Relaxed structures: La2Pd4GeAs3

One point defect at a time was put into La2Pd4GeAs3: Pd vacancy (site 3 of 3); As interstitial. The perfect cell has 30 atoms. Its lattice was held, and the atoms relaxed.

La2Pd4GeAs3 (P-4m2), relaxed in r2SCAN:
{"group": "P-4m2", "cell": {"a": 4.396, "c": 10.139}, "sites": [["As", "1d", 0, 0, 0.5], ["As", "2g", 0, 0.5, 0.1338], ["Ge", "1c", 0.5, 0.5, 0.5], ["La", "2g", 0, 0.5, 0.752], ["Pd", "1a", 0, 0, 0], ["Pd", "1b", 0.5, 0.5, 0], ["Pd", "2g", 0, 0.5, 0.378]]}

La2Pd4GeAs3 (P-4m2), relaxed in PBEsol:
{"group": "P-4m2", "cell": {"a": 4.345, "c": 10.073}, "sites": [["As", "1d", 0, 0, 0.5], ["As", "2g", 0, 0.5, 0.1332], ["Ge", "1c", 0.5, 0.5, 0.5], ["La", "2g", 0, 0.5, 0.7513], ["Pd", "1a", 0, 0, 0], ["Pd", "1b", 0.5, 0.5, 0], ["Pd", "2g", 0, 0.5, 0.3762]]}

A neutral Pd vacancy (site 3 of 3) in La2Pd4GeAs3 (P-4m2), 30-atom cell, relaxed in r2SCAN:
29
Lattice="4.396 4.396 0 -8.7921 4.396 0 0 0 10.1385" pbc="T T T"
Pd -4.396 4.396 0.029
Pd -2.198 6.594 0.019
As 2.198 4.396 1.339
As -6.6 4.401 1.367
As -2.192 4.391 1.367
La 0 2.198 2.416
La -4.4 6.605 2.548
La 0.004 6.583 2.548
Pd 2.198 4.396 3.827
Pd -6.647 4.441 3.87
Pd -2.145 4.351 3.87
As -4.396 4.396 5.023
Ge -2.198 6.594 5.046
As -0.037 0.152 5.156
Ge -2.066 2.162 5.15
Ge 2.066 2.234 5.15
As 0.037 4.244 5.156
Pd -4.41 6.612 6.26
Pd 0.014 6.576 6.26
La -6.612 4.417 7.6
La -2.18 4.375 7.6
La 2.198 4.396 7.624
As 0 2.198 8.718
As -4.429 2.231 8.759
As -4.363 6.561 8.759
Pd -2.222 2.195 10.107
Pd -0.001 4.42 10.109
Pd -6.57 6.598 10.107
Pd -4.395 8.768 10.109

A neutral Pd vacancy (site 3 of 3) in La2Pd4GeAs3 (P-4m2), 30-atom cell, relaxed in PBEsol:
29
Lattice="4.3445 4.3445 0 -8.689 4.3445 0 0 0 10.0731" pbc="T T T"
Pd -4.345 4.345 0.03
Pd -2.172 6.517 0.023
As 2.172 4.345 1.332
As -2.162 4.336 1.35
As -6.527 4.353 1.35
La 0 2.172 2.415
La -4.35 6.528 2.532
La 0.006 6.505 2.532
Pd -2.12 4.298 3.826
Pd 2.172 4.345 3.8
Pd -6.569 4.391 3.826
As -4.345 4.345 4.991
Ge -2.172 6.517 5.011
As -0.03 0.147 5.135
Ge -2.028 2.144 5.137
Ge 2.028 2.2 5.137
As 0.03 4.198 5.135
Pd -4.362 6.531 6.24
Pd 0.018 6.502 6.24
La -2.163 4.334 7.552
La 2.172 4.345 7.569
La -6.526 4.355 7.552
As 0 2.172 8.606
As -4.369 2.198 8.714
As -4.32 6.491 8.714
Pd -2.173 2.167 10.035
Pd 2.173 2.178 10.035
Pd 0.003 4.344 10.033
Pd 4.341 4.345 10.033

A neutral As interstitial in La2Pd4GeAs3 (P-4m2), 30-atom cell, relaxed in r2SCAN:
31
Lattice="4.396 4.396 0 -8.7921 4.396 0 0 0 10.1385" pbc="T T T"
Pd 0 0.004 0.052
Pd 2.198 2.202 0.063
As -6.482 4.251 1.178
As 2.086 4.548 1.178
As -2.198 4.4 1.351
La -4.396 2.202 2.542
La -0.499 2.173 2.526
La -3.897 6.627 2.526
As 2.198 2.202 2.68
Pd -6.499 4.39 3.834
Pd 2.103 4.409 3.834
Pd -2.198 4.4 3.882
As 0 0.004 5.021
Ge -2.25 2.168 5.136
As -4.368 4.4 5.131
As -0.028 4.399 5.131
Ge -2.146 6.631 5.136
Ge 2.198 2.202 5.272
Pd -4.396 2.202 6.337
Pd -0.034 2.159 6.332
Pd -4.362 6.64 6.332
La -2.198 4.4 7.565
La -6.592 4.389 7.666
La 2.196 4.41 7.666
As -4.396 2.202 8.781
As 0.012 2.167 8.793
As -4.408 6.633 8.793
Pd -2.216 2.335 10.017
Pd -2.18 6.465 10.017
Pd -0.063 4.332 10.106
Pd -4.333 4.468 10.106

A neutral As interstitial in La2Pd4GeAs3 (P-4m2), 30-atom cell, relaxed in PBEsol:
31
Lattice="4.3445 4.3445 0 -8.689 4.3445 0 0 0 10.0731" pbc="T T T"
Pd 2.172 2.176 0.046
Pd 0 0.004 0.06
As -6.405 4.202 1.174
As 2.06 4.495 1.174
As -2.172 4.348 1.341
La -0.5 2.148 2.522
La -4.344 2.176 2.532
La -3.845 6.549 2.522
As 2.172 2.176 2.627
Pd -6.418 4.348 3.791
Pd -2.172 4.348 3.843
Pd 2.074 4.349 3.791
As 0 0.004 4.982
Ge -2.224 2.142 5.102
As -0.028 4.342 5.102
As -4.317 4.354 5.102
Ge -2.12 6.555 5.102
Ge 2.172 2.176 5.241
Pd -0.039 2.13 6.309
Pd -4.345 2.176 6.314
Pd -4.306 6.566 6.309
La -2.172 4.348 7.516
La -6.513 4.341 7.606
La 2.169 4.356 7.606
As 0.012 2.138 8.742
As -4.344 2.176 8.73
As -4.356 6.559 8.742
Pd -2.191 2.301 9.959
Pd -0.065 4.288 10.037
Pd -4.279 4.408 10.038
Pd -2.154 6.395 9.959
